Relaxed structures: MgSnN2

Biaxial strain was applied to MgSnN2 in the (11-20) plane. Positive strain is tensile. Indices refer to the conventional cell of the ordered crystal (R3m). On the cubic axes of the simpler crystal in which Mg and Sn aren't told apart, (11-20) is of the type {110}. The atoms and the rest of the lattice relaxed, so that the only stress is the imposed one.

MgSnN2 (R3m), relaxed in LDA (SIESTA):
{"group": "R3m", "cell": {"a": 3.404, "c": 16.78}, "sites": [["Mg", "3a", 0, 0, 0.0044], ["N", "3a", 0, 0, 0.3746], ["N", "3a", 0, 0, 0.8775], ["Sn", "3a", 0, 0, 0.4935]]}

MgSnN2 (R3m), +1% biaxial strain in the (11-20) plane, relaxed in PBEsol (VASP):
{"group": "Cm", "cell": {"a": 5.956, "b": 3.384, "c": 5.998, "beta": 109.33}, "sites": [["Mg", "2a", 0.006, 0, 0.0131], ["N", "2a", 0.3752, 0, 0.1268], ["N", "2a", 0.3755, 0.5, 0.6305], ["Sn", "2a", 0.4932, 0, 0.4797]]}

MgSnN2 (R3m), +1% biaxial strain in the (11-20) plane, relaxed in LDA (SIESTA):
{"group": "Cm", "cell": {"a": 5.955, "b": 3.383, "c": 5.988, "beta": 109.36}, "sites": [["Mg", "2a", 0.0061, 0, 0.013], ["N", "2a", 0.375, 0, 0.1255], ["N", "2a", 0.3759, 0.5, 0.632], ["Sn", "2a", 0.493, 0, 0.4795]]}

MgSnN2 (R3m), +2% biaxial strain in the (11-20) plane, relaxed in PBEsol (VASP):
{"group": "Cm", "cell": {"a": 6.015, "b": 3.365, "c": 6.058, "beta": 109.33}, "sites": [["Mg", "2a", 0.0075, 0, 0.0134], ["N", "2a", 0.3742, 0.5, 0.6297], ["N", "2a", 0.3755, 0, 0.1282], ["Sn", "2a", 0.4929, 0, 0.4787]]}

MgSnN2 (R3m), +2% biaxial strain in the (11-20) plane, relaxed in LDA (SIESTA):
{"group": "Cm", "cell": {"a": 6.014, "b": 3.364, "c": 6.047, "beta": 109.36}, "sites": [["Mg", "2a", 0.0077, 0, 0.0132], ["N", "2a", 0.3744, 0.5, 0.6313], ["N", "2a", 0.3753, 0, 0.1271], ["Sn", "2a", 0.4926, 0, 0.4784]]}

MgSnN2 (R3m), +3% biaxial strain in the (11-20) plane, relaxed in PBEsol (VASP):
{"group": "Cm", "cell": {"a": 6.074, "b": 3.348, "c": 6.117, "beta": 109.33}, "sites": [["Mg", "2a", 0.0089, 0, 0.014], ["N", "2a", 0.3729, 0.5, 0.6287], ["N", "2a", 0.3758, 0, 0.1296], ["Sn", "2a", 0.4923, 0, 0.4777]]}

MgSnN2 (R3m), +3% biaxial strain in the (11-20) plane, relaxed in LDA (SIESTA):
{"group": "Cm", "cell": {"a": 6.073, "b": 3.347, "c": 6.106, "beta": 109.36}, "sites": [["Mg", "2a", 0.0091, 0, 0.0136], ["N", "2a", 0.3731, 0.5, 0.6304], ["N", "2a", 0.3757, 0, 0.1285], ["Sn", "2a", 0.4921, 0, 0.4775]]}

MgSnN2 (R3m), +3% biaxial strain in the (11-20) plane, other dimensions held, relaxed in PBEsol (VASP):
{"group": "Cm", "cell": {"a": 6.074, "b": 3.405, "c": 6.117, "beta": 109.33}, "sites": [["Mg", "2a", 0.0076, 0, 0.0148], ["N", "2a", 0.3739, 0.5, 0.6277], ["N", "2a", 0.3761, 0, 0.1293], ["Sn", "2a", 0.4924, 0, 0.4781]]}

MgSnN2 (R3m), +3% biaxial strain in the (11-20) plane, other dimensions held, relaxed in LDA (SIESTA):
{"group": "Cm", "cell": {"a": 6.073, "b": 3.404, "c": 6.106, "beta": 109.36}, "sites": [["Mg", "2a", 0.0077, 0, 0.0144], ["N", "2a", 0.3742, 0.5, 0.6294], ["N", "2a", 0.3758, 0, 0.1282], ["Sn", "2a", 0.4922, 0, 0.478]]}
